Relaxed structures: Cs2SrMnI2Br4

In Cs2SrMnI2Br4, every Mn atom was replaced by Ca or Zn. Each began in the structure of Cs2SrMnI2Br4, and the atoms and the lattice relaxed within its symmetry.

Cs2SrMnI2Br4 (I4/mmm), spin-polarized, relaxed in M06-SX (VASP):
{"group": "I4/mmm", "cell": {"a": 8.034, "c": 12.237}, "sites": [["Br", "8h", 0.2361, 0.2361, 0.5], ["Cs", "4d", 0, 0.5, 0.25], ["I", "4e", 0, 0, 0.2619], ["Mn", "2b", 0, 0, 0.5], ["Sr", "2a", 0, 0, 0]]}

Cs2SrMnI2Br4 (I4/mmm), spin-polarized, relaxed in vdW-DF-cx (SIESTA):
{"group": "I4/mmm", "cell": {"a": 7.881, "c": 11.993}, "sites": [["Br", "8h", 0.2355, 0.2355, 0.5], ["Cs", "4d", 0, 0.5, 0.25], ["I", "4e", 0, 0, 0.2627], ["Mn", "2b", 0, 0, 0.5], ["Sr", "2a", 0, 0, 0]]}

Cs2SrCaI2Br4 (I4/mmm), unstable to distortion according to a learned potential, relaxed in PBEsol (our DFT code):
{"group": "I4/mmm", "cell": {"a": 8.142, "c": 12.5}, "sites": [["Br", "8h", 0.2443, 0.2443, 0.5], ["Ca", "2b", 0, 0, 0.5], ["Cs", "4d", 0, 0.5, 0.25], ["I", "4e", 0, 0, 0.2546], ["Sr", "2a", 0, 0, 0]]}

Cs2SrCaI2Br4 (I4/mmm), unstable to distortion according to a learned potential, relaxed in r2SCAN (our DFT code):
{"group": "I4/mmm", "cell": {"a": 8.248, "c": 12.67}, "sites": [["Br", "8h", 0.2442, 0.2442, 0.5], ["Ca", "2b", 0, 0, 0.5], ["Cs", "4d", 0, 0.5, 0.25], ["I", "4e", 0, 0, 0.2546], ["Sr", "2a", 0, 0, 0]]}

Cs2SrCaI2Br4 (I4/mmm), unstable to distortion according to a learned potential, relaxed in M06-SX (VASP):
{"group": "I4/mmm", "cell": {"a": 8.273, "c": 12.639}, "sites": [["Br", "8h", 0.2444, 0.2444, 0.5], ["Ca", "2b", 0, 0, 0.5], ["Cs", "4d", 0, 0.5, 0.25], ["I", "4e", 0, 0, 0.2545], ["Sr", "2a", 0, 0, 0]]}

Cs2SrCaI2Br4 (I4/mmm), unstable to distortion according to a learned potential, relaxed in vdW-DF-cx (SIESTA):
{"group": "I4/mmm", "cell": {"a": 8.115, "c": 12.399}, "sites": [["Br", "8h", 0.2443, 0.2443, 0.5], ["Ca", "2b", 0, 0, 0.5], ["Cs", "4d", 0, 0.5, 0.25], ["I", "4e", 0, 0, 0.2546], ["Sr", "2a", 0, 0, 0]]}

Cs2SrZnI2Br4 (I4/mmm), relaxed in PBEsol (our DFT code):
{"group": "I4/mmm", "cell": {"a": 7.845, "c": 12.003}, "sites": [["Br", "8h", 0.2332, 0.2332, 0.5], ["Cs", "4d", 0, 0.5, 0.25], ["I", "4e", 0, 0, 0.2645], ["Sr", "2a", 0, 0, 0], ["Zn", "2b", 0, 0, 0.5]]}

Cs2SrZnI2Br4 (I4/mmm), relaxed in r2SCAN (our DFT code):
{"group": "I4/mmm", "cell": {"a": 7.943, "c": 12.205}, "sites": [["Br", "8h", 0.2326, 0.2326, 0.5], ["Cs", "4d", 0, 0.5, 0.25], ["I", "4e", 0, 0, 0.2636], ["Sr", "2a", 0, 0, 0], ["Zn", "2b", 0, 0, 0.5]]}

Cs2SrZnI2Br4 (I4/mmm), relaxed in M06-SX (VASP):
{"group": "I4/mmm", "cell": {"a": 7.969, "c": 12.095}, "sites": [["Br", "8h", 0.2331, 0.2331, 0.5], ["Cs", "4d", 0, 0.5, 0.25], ["I", "4e", 0, 0, 0.2653], ["Sr", "2a", 0, 0, 0], ["Zn", "2b", 0, 0, 0.5]]}

Cs2SrZnI2Br4 (I4/mmm), relaxed in vdW-DF-cx (SIESTA):
{"group": "I4/mmm", "cell": {"a": 7.835, "c": 11.907}, "sites": [["Br", "8h", 0.2338, 0.2338, 0.5], ["Cs", "4d", 0, 0.5, 0.25], ["I", "4e", 0, 0, 0.2644], ["Sr", "2a", 0, 0, 0], ["Zn", "2b", 0, 0, 0.5]]}

Cs2SrCaI2Br4 (I4/mmm), held on the lattice of Cs2SrMnI2Br4, relaxed in HSE06 (our DFT code):
{"group": "I4/mmm", "cell": {"a": 8.046, "c": 12.383}, "sites": [["Br", "8h", 0.2445, 0.2445, 0.5], ["Ca", "2b", 0, 0, 0.5], ["Cs", "4d", 0, 0.5, 0.25], ["I", "4e", 0, 0, 0.2545], ["Sr", "2a", 0, 0, 0]]}

Cs2SrCaI2Br4 (I4/mmm), held on the lattice of Cs2SrMnI2Br4, relaxed in PBEsol (our DFT code):
{"group": "I4/mmm", "cell": {"a": 7.893, "c": 12.088}, "sites": [["Br", "8h", 0.2444, 0.2444, 0.5], ["Ca", "2b", 0, 0, 0.5], ["Cs", "4d", 0, 0.5, 0.25], ["I", "4e", 0, 0, 0.2546], ["Sr", "2a", 0, 0, 0]]}

Cs2SrCaI2Br4 (I4/mmm), held on the lattice of Cs2SrMnI2Br4, relaxed in r2SCAN (our DFT code):
{"group": "I4/mmm", "cell": {"a": 8.015, "c": 12.301}, "sites": [["Br", "8h", 0.2443, 0.2443, 0.5], ["Ca", "2b", 0, 0, 0.5], ["Cs", "4d", 0, 0.5, 0.25], ["I", "4e", 0, 0, 0.2546], ["Sr", "2a", 0, 0, 0]]}

Cs2SrCaI2Br4 (I4/mmm), held on the lattice of Cs2SrMnI2Br4, relaxed in M06-SX (VASP):
{"group": "I4/mmm", "cell": {"a": 8.034, "c": 12.237}, "sites": [["Br", "8h", 0.2446, 0.2446, 0.5], ["Ca", "2b", 0, 0, 0.5], ["Cs", "4d", 0, 0.5, 0.25], ["I", "4e", 0, 0, 0.2545], ["Sr", "2a", 0, 0, 0]]}

Cs2SrCaI2Br4 (I4/mmm), held on the lattice of Cs2SrMnI2Br4, relaxed in vdW-DF-cx (SIESTA):
{"group": "I4/mmm", "cell": {"a": 7.882, "c": 11.994}, "sites": [["Br", "8h", 0.2443, 0.2443, 0.5], ["Ca", "2b", 0, 0, 0.5], ["Cs", "4d", 0, 0.5, 0.25], ["I", "4e", 0, 0, 0.2546], ["Sr", "2a", 0, 0, 0]]}
